BeHgGe2As4 (I-42m)

This crystal was modelled from BeZnGe2As4 (I-42m) by replacing Zn by Hg.

How was it computed?
The geometry is from r2SCAN (500 eV cutoff) under symmetry constraints. Values from PBEsol and the machine-learned potential PET-OMat-S follow a separate relaxation.

Computing times, on virtual CPUs of a shared AMD EPYC server
Method | k-points | One run
r2SCAN | 9×9×9 | 2.5 min on 1 CPU
PBEsol | 9×9×9 | 92 s on 1 CPU
r2SCAN+SOC | 9×9×9 | 3.7 min on 2 CPUs
HSE06 | 9×9×9 | 81 s on 16 CPUs
PET-OMat-S | n/a | under 1 s on 1 CPU
One run is the wall time to compute the 8-atom cell from scratch, at fixed geometry with those k-points, plus any analysis of its bands, orbitals and charges, which differs between methods.

The density of states is a broadened average over interpolated bands, and can be 20% or more from the value at the Fermi level itself.

Where are the atoms?
The crystal is tetragonal (I-42m). Its primitive cell in JSON:
{"lattice_angstrom": [[-2.8232, 2.8232, 5.6045], [2.8232, -2.8232, 5.6045], [2.8232, 2.8232, -5.6045]], "species": ["Be", "Hg", "Ge", "Ge", "As", "As", "As", "As"], "fractional": [[0.0, 0.0, 0.0], [0.5, 0.5, 0.0], [0.25, 0.75, 0.5], [0.75, 0.25, 0.5], [0.8967, 0.3451, 0.0], [0.6549, 0.6549, 0.5517], [0.3451, 0.8967, 0.0], [0.1033, 0.1033, 0.4483]]}

What does the calculation predict?
Formation energy (eV/atom): r2SCAN gives −0.085, PBEsol gives −0.029, PET-OMat-S gives −0.039
Volume per atom (Å³): r2SCAN gives 22.34, PBEsol gives 22.11, PET-OMat-S gives 23.17
Bulk modulus (GPa): PET-OMat-S gives 60
Density of states at E_F (states/eV per atom): r2SCAN gives 0.04, PBEsol gives 0.07
Highest phonon at Γ (cm⁻¹): r2SCAN gives 504, PBEsol gives 512, PET-OMat-S gives 497

It has no band gap in r2SCAN, and the states at the Fermi level are mainly As p.

What is known of its stability?
At 0 K, r2SCAN finds no imaginary vibration at the zone centre.